Relaxed structures: InGaZnO4

In InGaZnO4, every Zn atom was replaced by Mg, Cu or Cd. Each began in the structure of InGaZnO4, and the atoms and the lattice relaxed within its symmetry.

InGaCdO4 (R3m), relaxed in PBE:
{"group": "R3m", "cell": {"a": 3.425, "c": 27.376}, "sites": [["Cd", "3a", 0, 0, 0.7779], ["Ga", "3a", 0, 0, 0.2157], ["In", "3a", 0, 0, 0.9915], ["O", "3a", 0, 0, 0.1445], ["O", "3a", 0, 0, 0.2883], ["O", "3a", 0, 0, 0.6979], ["O", "3a", 0, 0, 0.8842]]}

InGaCdO4 (R3m), held on the lattice of InGaZnO4, relaxed in PBE:
{"group": "R3m", "cell": {"a": 3.356, "c": 26.11}, "sites": [["Cd", "3a", 0, 0, 0.2222], ["Ga", "3a", 0, 0, 0.7842], ["In", "3a", 0, 0, 0.0083], ["O", "3a", 0, 0, 0.1154], ["O", "3a", 0, 0, 0.3024], ["O", "3a", 0, 0, 0.7111], ["O", "3a", 0, 0, 0.8563]]}
